Relaxed structures: ZrN

In ZrN, one Zr atom in 27 was replaced by Ca, Ag or Ta. All runs used one cell of 54 atoms, in which the atoms and the lattice relaxed.

ZrN (Fm-3m), relaxed in r2SCAN+SOC:
{"group": "Fm-3m", "cell": {"a": 4.586}, "sites": [["N", "4b", 0, 0, 0.5], ["Zr", "4a", 0, 0, 0]]}

ZrN (Fm-3m), relaxed in HISS:
{"group": "Fm-3m", "cell": {"a": 4.554}, "sites": [["N", "4b", 0, 0, 0.5], ["Zr", "4a", 0, 0, 0]]}

Ca substituting for Zr in ZrN (Fm-3m), 1 in 27, relaxed in r2SCAN:
{"group": "Fm-3m", "cell": {"a": 13.779}, "sites": [["Ca", "4a", 0, 0, 0], ["N", "4b", 0, 0, 0.5], ["N", "24e", 0, 0, 0.1714], ["N", "32f", 0.1666, 0.1666, 0.1666], ["N", "48i", 0, 0.1666, 0.3334], ["Zr", "24e", 0, 0, 0.335], ["Zr", "32f", 0.1669, 0.1669, 0.3331], ["Zr", "48h", 0, 0.1665, 0.1665]]}

Ca substituting for Zr in ZrN (Fm-3m), 1 in 27, relaxed in PBEsol:
{"group": "Fm-3m", "cell": {"a": 13.677}, "sites": [["Ca", "4a", 0, 0, 0], ["N", "4b", 0, 0, 0.5], ["N", "24e", 0, 0, 0.1712], ["N", "32f", 0.1667, 0.1667, 0.1667], ["N", "48i", 0, 0.1666, 0.3334], ["Zr", "24e", 0, 0, 0.3349], ["Zr", "32f", 0.1669, 0.1669, 0.3331], ["Zr", "48h", 0, 0.1666, 0.1666]]}

Ca substituting for Zr in ZrN (Fm-3m), 1 in 27, relaxed in r2SCAN+SOC:
{"group": "Fm-3m", "cell": {"a": 13.778}, "sites": [["Ca", "4a", 0, 0, 0], ["N", "4b", 0, 0, 0.5], ["N", "24e", 0, 0, 0.1714], ["N", "32f", 0.1666, 0.1666, 0.1666], ["N", "48i", 0, 0.1666, 0.3334], ["Zr", "24e", 0, 0, 0.335], ["Zr", "32f", 0.167, 0.167, 0.333], ["Zr", "48h", 0, 0.1666, 0.1666]]}

Ca substituting for Zr in ZrN (Fm-3m), 1 in 27, relaxed in HISS:
{"group": "Fm-3m", "cell": {"a": 13.685}, "sites": [["Ca", "4a", 0, 0, 0], ["N", "4b", 0, 0, 0.5], ["N", "24e", 0, 0, 0.1716], ["N", "32f", 0.1667, 0.1667, 0.1667], ["N", "48i", 0, 0.1666, 0.3334], ["Zr", "24e", 0, 0, 0.3351], ["Zr", "32f", 0.1669, 0.1669, 0.3331], ["Zr", "48h", 0, 0.1665, 0.1665]]}

Ca substituting for Zr in ZrN (Fm-3m), 1 in 27, relaxed in HSE06:
{"group": "Fm-3m", "cell": {"a": 13.707}, "sites": [["Ca", "4a", 0, 0, 0], ["N", "4b", 0, 0, 0.5], ["N", "24e", 0, 0, 0.1715], ["N", "32f", 0.1667, 0.1667, 0.1667], ["N", "48i", 0, 0.1666, 0.3334], ["Zr", "24e", 0, 0, 0.3351], ["Zr", "32f", 0.1669, 0.1669, 0.3331], ["Zr", "48h", 0, 0.1665, 0.1665]]}

Ag substituting for Zr in ZrN (Fm-3m), 1 in 27, relaxed in r2SCAN:
{"group": "Fm-3m", "cell": {"a": 13.777}, "sites": [["Ag", "4a", 0, 0, 0], ["N", "4b", 0, 0, 0.5], ["N", "24e", 0, 0, 0.176], ["N", "32f", 0.1666, 0.1666, 0.1666], ["N", "48i", 0, 0.1674, 0.3326], ["Zr", "24e", 0, 0, 0.3377], ["Zr", "32f", 0.1671, 0.1671, 0.333], ["Zr", "48h", 0, 0.165, 0.165]]}

Ag substituting for Zr in ZrN (Fm-3m), 1 in 27, relaxed in PBEsol:
{"group": "Fm-3m", "cell": {"a": 13.674}, "sites": [["Ag", "4a", 0, 0, 0], ["N", "4b", 0, 0, 0.5], ["N", "24e", 0, 0, 0.1756], ["N", "32f", 0.1665, 0.1665, 0.1665], ["N", "48i", 0, 0.1672, 0.3328], ["Zr", "24e", 0, 0, 0.3373], ["Zr", "32f", 0.1671, 0.1671, 0.3329], ["Zr", "48h", 0, 0.1652, 0.1652]]}

Ag substituting for Zr in ZrN (Fm-3m), 1 in 27, relaxed in r2SCAN+SOC:
{"group": "Fm-3m", "cell": {"a": 13.776}, "sites": [["Ag", "4a", 0, 0, 0], ["N", "4b", 0, 0, 0.5], ["N", "24e", 0, 0, 0.176], ["N", "32f", 0.1666, 0.1666, 0.1666], ["N", "48i", 0, 0.1674, 0.3326], ["Zr", "24e", 0, 0, 0.3377], ["Zr", "32f", 0.1671, 0.1671, 0.3329], ["Zr", "48h", 0, 0.165, 0.165]]}

Ag substituting for Zr in ZrN (Fm-3m), 1 in 27, relaxed in HISS:
{"group": "Fm-3m", "cell": {"a": 13.683}, "sites": [["Ag", "4a", 0, 0, 0], ["N", "4b", 0, 0, 0.5], ["N", "24e", 0, 0, 0.1762], ["N", "32f", 0.1667, 0.1667, 0.1667], ["N", "48i", 0, 0.1674, 0.3326], ["Zr", "24e", 0, 0, 0.338], ["Zr", "32f", 0.1671, 0.1671, 0.3329], ["Zr", "48h", 0, 0.1649, 0.1649]]}

Ag substituting for Zr in ZrN (Fm-3m), 1 in 27, relaxed in HSE06:
{"group": "Fm-3m", "cell": {"a": 13.706}, "sites": [["Ag", "4a", 0, 0, 0], ["N", "4b", 0, 0, 0.5], ["N", "24e", 0, 0, 0.1761], ["N", "32f", 0.1667, 0.1667, 0.1667], ["N", "48i", 0, 0.1674, 0.3326], ["Zr", "24e", 0, 0, 0.338], ["Zr", "32f", 0.1671, 0.1671, 0.3329], ["Zr", "48h", 0, 0.1649, 0.1649]]}

Ta substituting for Zr in ZrN (Fm-3m), 1 in 27, relaxed in r2SCAN:
{"group": "Fm-3m", "cell": {"a": 13.733}, "sites": [["N", "4b", 0, 0, 0.5], ["N", "24e", 0, 0, 0.1635], ["N", "32f", 0.1665, 0.1665, 0.1665], ["N", "48i", 0, 0.1669, 0.3331], ["Ta", "4a", 0, 0, 0], ["Zr", "24e", 0, 0, 0.3329], ["Zr", "32f", 0.1667, 0.1667, 0.3333], ["Zr", "48h", 0, 0.1661, 0.1661]]}

Ta substituting for Zr in ZrN (Fm-3m), 1 in 27, relaxed in PBEsol:
{"group": "Fm-3m", "cell": {"a": 13.633}, "sites": [["N", "4b", 0, 0, 0.5], ["N", "24e", 0, 0, 0.1635], ["N", "32f", 0.1666, 0.1666, 0.1666], ["N", "48i", 0, 0.167, 0.333], ["Ta", "4a", 0, 0, 0], ["Zr", "24e", 0, 0, 0.3329], ["Zr", "32f", 0.1666, 0.1666, 0.3334], ["Zr", "48h", 0, 0.1662, 0.1662]]}

Ta substituting for Zr in ZrN (Fm-3m), 1 in 27, relaxed in r2SCAN+SOC:
{"group": "Fm-3m", "cell": {"a": 13.733}, "sites": [["N", "4b", 0, 0, 0.5], ["N", "24e", 0, 0, 0.1635], ["N", "32f", 0.1665, 0.1665, 0.1665], ["N", "48i", 0, 0.1669, 0.3331], ["Ta", "4a", 0, 0, 0], ["Zr", "24e", 0, 0, 0.3329], ["Zr", "32f", 0.1667, 0.1667, 0.3333], ["Zr", "48h", 0, 0.1661, 0.1661]]}

Ta substituting for Zr in ZrN (Fm-3m), 1 in 27, relaxed in HISS:
{"group": "Fm-3m", "cell": {"a": 13.639}, "sites": [["N", "4b", 0, 0, 0.5], ["N", "24e", 0, 0, 0.1645], ["N", "32f", 0.1665, 0.1665, 0.1665], ["N", "48i", 0, 0.167, 0.333], ["Ta", "4a", 0, 0, 0], ["Zr", "24e", 0, 0, 0.3331], ["Zr", "32f", 0.1668, 0.1668, 0.3332], ["Zr", "48h", 0, 0.1659, 0.1659]]}

Ta substituting for Zr in ZrN (Fm-3m), 1 in 27, relaxed in HSE06:
{"group": "Fm-3m", "cell": {"a": 13.662}, "sites": [["N", "4b", 0, 0, 0.5], ["N", "24e", 0, 0, 0.1642], ["N", "32f", 0.1665, 0.1665, 0.1665], ["N", "48i", 0, 0.1669, 0.3331], ["Ta", "4a", 0, 0, 0], ["Zr", "24e", 0, 0, 0.333], ["Zr", "32f", 0.1668, 0.1668, 0.3332], ["Zr", "48h", 0, 0.166, 0.166]]}
